Relaxed structures: VPdNi2Ge2

Hydrostatic pressure was applied to VPdNi2Ge2. The atoms and the lattice relaxed at each pressure.

VPdNi2Ge2 (P4mm), relaxed in LDA (VASP):
{"group": "P4mm", "cell": {"a": 3.545, "c": 6.138}, "sites": [["Ge", "1a", 0, 0, 0.7449], ["Ge", "1b", 0.5, 0.5, 0.2548], ["Ni", "2c", 0, 0.5, 0.9955], ["Pd", "1a", 0, 0, 0.3503], ["V", "1b", 0.5, 0.5, 0.659]]}

VPdNi2Ge2 (P4mm), relaxed in r2SCAN+SOC (our DFT code):
{"group": "P4mm", "cell": {"a": 3.587, "c": 6.199}, "sites": [["Ge", "1a", 0, 0, 0.745], ["Ge", "1b", 0.5, 0.5, 0.2542], ["Ni", "2c", 0, 0.5, 0.9956], ["Pd", "1a", 0, 0, 0.3502], ["V", "1b", 0.5, 0.5, 0.6595]]}

VPdNi2Ge2 (P4mm), relaxed in MS-PBEl (VASP):
{"group": "P4mm", "cell": {"a": 3.555, "c": 6.26}, "sites": [["Ge", "1a", 0, 0, 0.7446], ["Ge", "1b", 0.5, 0.5, 0.2526], ["Ni", "2c", 0, 0.5, 0.9957], ["Pd", "1a", 0, 0, 0.3542], ["V", "1b", 0.5, 0.5, 0.6572]]}

VPdNi2Ge2 (P4mm), relaxed in HISS (our DFT code):
{"group": "P4mm", "cell": {"a": 3.541, "c": 6.269}, "sites": [["Ge", "1a", 0, 0, 0.7474], ["Ge", "1b", 0.5, 0.5, 0.2487], ["Ni", "2c", 0, 0.5, 0.9974], ["Pd", "1a", 0, 0, 0.3546], ["V", "1b", 0.5, 0.5, 0.6545]]}

VPdNi2Ge2 (P4mm), relaxed in HSE06 (our DFT code):
{"group": "P4mm", "cell": {"a": 3.544, "c": 6.306}, "sites": [["Ge", "1a", 0, 0, 0.7443], ["Ge", "1b", 0.5, 0.5, 0.2506], ["Ni", "2c", 0, 0.5, 0.9962], ["Pd", "1a", 0, 0, 0.355], ["V", "1b", 0.5, 0.5, 0.6575]]}

VPdNi2Ge2 (P4mm), at 5 GPa, relaxed in r2SCAN (our DFT code):
{"group": "P4mm", "cell": {"a": 3.551, "c": 6.163}, "sites": [["Ge", "1a", 0, 0, 0.7444], ["Ge", "1b", 0.5, 0.5, 0.2545], ["Ni", "2c", 0, 0.5, 0.9958], ["Pd", "1a", 0, 0, 0.3507], ["V", "1b", 0.5, 0.5, 0.6588]]}

VPdNi2Ge2 (P4mm), at 5 GPa, relaxed in PBEsol (our DFT code):
{"group": "P4mm", "cell": {"a": 3.532, "c": 6.148}, "sites": [["Ge", "1a", 0, 0, 0.7444], ["Ge", "1b", 0.5, 0.5, 0.2551], ["Ni", "2c", 0, 0.5, 0.9955], ["Pd", "1a", 0, 0, 0.3515], ["V", "1b", 0.5, 0.5, 0.6579]]}

VPdNi2Ge2 (P4mm), at 5 GPa, relaxed in LDA (VASP):
{"group": "P4mm", "cell": {"a": 3.511, "c": 6.109}, "sites": [["Ge", "1a", 0, 0, 0.7444], ["Ge", "1b", 0.5, 0.5, 0.2551], ["Ni", "2c", 0, 0.5, 0.9957], ["Pd", "1a", 0, 0, 0.3509], ["V", "1b", 0.5, 0.5, 0.6582]]}

VPdNi2Ge2 (P4mm), at 5 GPa, relaxed in r2SCAN+SOC (our DFT code):
{"group": "P4mm", "cell": {"a": 3.55, "c": 6.164}, "sites": [["Ge", "1a", 0, 0, 0.7444], ["Ge", "1b", 0.5, 0.5, 0.2546], ["Ni", "2c", 0, 0.5, 0.9958], ["Pd", "1a", 0, 0, 0.3506], ["V", "1b", 0.5, 0.5, 0.6588]]}

VPdNi2Ge2 (P4mm), at 5 GPa, relaxed in MS-PBEl (VASP):
{"group": "P4mm", "cell": {"a": 3.522, "c": 6.213}, "sites": [["Ge", "1a", 0, 0, 0.7442], ["Ge", "1b", 0.5, 0.5, 0.2533], ["Ni", "2c", 0, 0.5, 0.9956], ["Pd", "1a", 0, 0, 0.3543], ["V", "1b", 0.5, 0.5, 0.6569]]}

VPdNi2Ge2 (P4mm), at 5 GPa, relaxed in HISS (our DFT code):
{"group": "P4mm", "cell": {"a": 3.505, "c": 6.23}, "sites": [["Ge", "1a", 0, 0, 0.7461], ["Ge", "1b", 0.5, 0.5, 0.2497], ["Ni", "2c", 0, 0.5, 0.9974], ["Pd", "1a", 0, 0, 0.3545], ["V", "1b", 0.5, 0.5, 0.6547]]}

VPdNi2Ge2 (P4mm), at 10 GPa, relaxed in r2SCAN (our DFT code):
{"group": "P4mm", "cell": {"a": 3.519, "c": 6.131}, "sites": [["Ge", "1a", 0, 0, 0.744], ["Ge", "1b", 0.5, 0.5, 0.2549], ["Ni", "2c", 0, 0.5, 0.996], ["Pd", "1a", 0, 0, 0.3511], ["V", "1b", 0.5, 0.5, 0.6582]]}

VPdNi2Ge2 (P4mm), at 10 GPa, relaxed in PBEsol (our DFT code):
{"group": "P4mm", "cell": {"a": 3.5, "c": 6.117}, "sites": [["Ge", "1a", 0, 0, 0.7439], ["Ge", "1b", 0.5, 0.5, 0.2554], ["Ni", "2c", 0, 0.5, 0.9957], ["Pd", "1a", 0, 0, 0.3519], ["V", "1b", 0.5, 0.5, 0.6573]]}

VPdNi2Ge2 (P4mm), at 10 GPa, relaxed in LDA (VASP):
{"group": "P4mm", "cell": {"a": 3.482, "c": 6.082}, "sites": [["Ge", "1a", 0, 0, 0.744], ["Ge", "1b", 0.5, 0.5, 0.2554], ["Ni", "2c", 0, 0.5, 0.9959], ["Pd", "1a", 0, 0, 0.3514], ["V", "1b", 0.5, 0.5, 0.6575]]}

VPdNi2Ge2 (P4mm), at 10 GPa, relaxed in r2SCAN+SOC (our DFT code):
{"group": "P4mm", "cell": {"a": 3.518, "c": 6.132}, "sites": [["Ge", "1a", 0, 0, 0.7439], ["Ge", "1b", 0.5, 0.5, 0.2549], ["Ni", "2c", 0, 0.5, 0.996], ["Pd", "1a", 0, 0, 0.351], ["V", "1b", 0.5, 0.5, 0.6582]]}

VPdNi2Ge2 (P4mm), at 10 GPa, relaxed in MS-PBEl (VASP):
{"group": "P4mm", "cell": {"a": 3.494, "c": 6.173}, "sites": [["Ge", "1a", 0, 0, 0.744], ["Ge", "1b", 0.5, 0.5, 0.2538], ["Ni", "2c", 0, 0.5, 0.9957], ["Pd", "1a", 0, 0, 0.3544], ["V", "1b", 0.5, 0.5, 0.6565]]}

VPdNi2Ge2 (P4mm), at 10 GPa, relaxed in HISS (our DFT code):
{"group": "P4mm", "cell": {"a": 3.475, "c": 6.193}, "sites": [["Ge", "1a", 0, 0, 0.7454], ["Ge", "1b", 0.5, 0.5, 0.2505], ["Ni", "2c", 0, 0.5, 0.9974], ["Pd", "1a", 0, 0, 0.3545], ["V", "1b", 0.5, 0.5, 0.6547]]}

VPdNi2Ge2 (P4mm), at 15 GPa, relaxed in r2SCAN (our DFT code):
{"group": "P4mm", "cell": {"a": 3.49, "c": 6.102}, "sites": [["Ge", "1a", 0, 0, 0.7436], ["Ge", "1b", 0.5, 0.5, 0.2552], ["Ni", "2c", 0, 0.5, 0.9961], ["Pd", "1a", 0, 0, 0.3514], ["V", "1b", 0.5, 0.5, 0.6576]]}

VPdNi2Ge2 (P4mm), at 15 GPa, relaxed in PBEsol (our DFT code):
{"group": "P4mm", "cell": {"a": 3.472, "c": 6.088}, "sites": [["Ge", "1a", 0, 0, 0.7435], ["Ge", "1b", 0.5, 0.5, 0.2557], ["Ni", "2c", 0, 0.5, 0.9959], ["Pd", "1a", 0, 0, 0.3522], ["V", "1b", 0.5, 0.5, 0.6568]]}

VPdNi2Ge2 (P4mm), at 15 GPa, relaxed in LDA (VASP):
{"group": "P4mm", "cell": {"a": 3.455, "c": 6.056}, "sites": [["Ge", "1a", 0, 0, 0.7437], ["Ge", "1b", 0.5, 0.5, 0.2556], ["Ni", "2c", 0, 0.5, 0.996], ["Pd", "1a", 0, 0, 0.3518], ["V", "1b", 0.5, 0.5, 0.657]]}

VPdNi2Ge2 (P4mm), at 15 GPa, relaxed in r2SCAN+SOC (our DFT code):
{"group": "P4mm", "cell": {"a": 3.489, "c": 6.102}, "sites": [["Ge", "1a", 0, 0, 0.7435], ["Ge", "1b", 0.5, 0.5, 0.2552], ["Ni", "2c", 0, 0.5, 0.9961], ["Pd", "1a", 0, 0, 0.3514], ["V", "1b", 0.5, 0.5, 0.6577]]}

VPdNi2Ge2 (P4mm), at 15 GPa, relaxed in MS-PBEl (VASP):
{"group": "P4mm", "cell": {"a": 3.468, "c": 6.137}, "sites": [["Ge", "1a", 0, 0, 0.7437], ["Ge", "1b", 0.5, 0.5, 0.2542], ["Ni", "2c", 0, 0.5, 0.9958], ["Pd", "1a", 0, 0, 0.3545], ["V", "1b", 0.5, 0.5, 0.656]]}

VPdNi2Ge2 (P4mm), at 15 GPa, relaxed in HISS (our DFT code):
{"group": "P4mm", "cell": {"a": 3.448, "c": 6.159}, "sites": [["Ge", "1a", 0, 0, 0.7447], ["Ge", "1b", 0.5, 0.5, 0.2511], ["Ni", "2c", 0, 0.5, 0.9974], ["Pd", "1a", 0, 0, 0.3546], ["V", "1b", 0.5, 0.5, 0.6547]]}

VPdNi2Ge2 (P4mm), at 15 GPa, relaxed in HSE06 (our DFT code):
{"group": "P4mm", "cell": {"a": 3.456, "c": 6.182}, "sites": [["Ge", "1a", 0, 0, 0.7432], ["Ge", "1b", 0.5, 0.5, 0.2523], ["Ni", "2c", 0, 0.5, 0.9965], ["Pd", "1a", 0, 0, 0.3553], ["V", "1b", 0.5, 0.5, 0.6562]]}
